Relaxed structures: InGa2PSb2

One point defect at a time was put into InGa2PSb2: Ga vacancy (next to 2 P and 2 Sb); Sb-on-Ga antisite (next to 2 P and 2 Sb). The perfect cell has 30 atoms. Its lattice was held, and the atoms relaxed.

InGa2PSb2 (Imm2), relaxed in PBEsol (VASP):
{"group": "Imm2", "cell": {"a": 4.245, "b": 4.281, "c": 18.103}, "sites": [["Ga", "2b", 0, 0.5, 0.0036], ["Ga", "2b", 0, 0.5, 0.6739], ["In", "2b", 0, 0.5, 0.3213], ["P", "2a", 0, 0, 0.2422], ["Sb", "2a", 0, 0, 0.5893], ["Sb", "2a", 0, 0, 0.9197]]}

A neutral Ga vacancy (next to 2 P and 2 Sb) in InGa2PSb2 (Imm2), 30-atom cell, relaxed in PBEsol (VASP):
29
Lattice="8.4895 -4.2808 0 -4.2447 -8.5617 0 6.3671 2.1404 -9.0513" pbc="T T T"
Sb 10.612 -8.562 -7.724
Sb 6.375 -8.589 -7.559
Sb 6.359 -4.253 -7.559
Sb 10.568 -4.301 -7.608
Sb 6.411 0.02 -7.608
In 8.562 -8.439 -5.762
In 4.172 -4.403 -5.762
In 4.245 0 -5.816
In 4.224 -8.482 -5.691
In 8.51 -4.361 -5.691
P -0.075 -6.38 -4.418
P 4.32 -2.182 -4.418
P 8.489 -2.14 -4.354
P 4.146 -6.418 -4.199
P 8.588 -6.425 -4.199
Ga 2.007 -6.432 -3.194
Ga 2.238 -2.129 -3.194
Ga 6.351 -10.549 -3.118
Ga 6.383 -2.294 -3.118
Sb 6.382 -8.119 -1.814
Sb 6.352 -4.723 -1.814
Sb 2.09 -8.62 -1.615
Sb -2.09 -8.503 -1.615
Sb 2.122 -4.281 -1.581
Ga 4.324 -8.525 -0.175
Ga 8.41 -4.318 -0.175
Ga -0.09 -4.252 -0.106
Ga 4.335 -4.309 -0.106
Ga 0 -8.562 -0.001

A neutral Sb-on-Ga antisite (next to 2 P and 2 Sb) in InGa2PSb2 (Imm2), 30-atom cell, relaxed in PBEsol (VASP):
30
Lattice="8.4895 -4.2808 0 -4.2447 -8.5617 0 6.3671 2.1404 -9.0513" pbc="T T T"
Sb 10.612 -8.562 -7.701
Sb 10.63 -4.288 -7.589
Sb 6.349 0.007 -7.589
Sb 6.355 -8.535 -7.512
Sb 6.379 -4.307 -7.512
In 4.178 -8.52 -5.778
In 8.568 -8.515 -5.827
In 4.166 -4.328 -5.827
In 8.556 -4.323 -5.778
In 4.245 0 -5.801
P -0.173 -6.393 -4.423
P 3.804 -6.41 -4.359
P 8.931 -6.433 -4.359
P 4.418 -2.169 -4.423
P 8.489 -2.14 -4.4
Sb 6.367 -6.421 -3.454
Ga 6.291 -10.699 -3.162
Ga 6.444 -2.144 -3.162
Ga 1.813 -6.412 -3.132
Ga 2.432 -2.15 -3.132
Sb -2.061 -8.562 -1.625
Sb 2.061 -8.561 -1.625
Sb 6.374 -8.59 -1.575
Sb 2.122 -4.281 -1.59
Sb 6.361 -4.253 -1.575
Ga 4.191 -8.514 -0.108
Ga 0.053 -0.047 -0.108
Ga 0 -8.562 -0.005
Ga 0.026 -4.283 -0.005
Ga 4.219 -4.278 -0.005
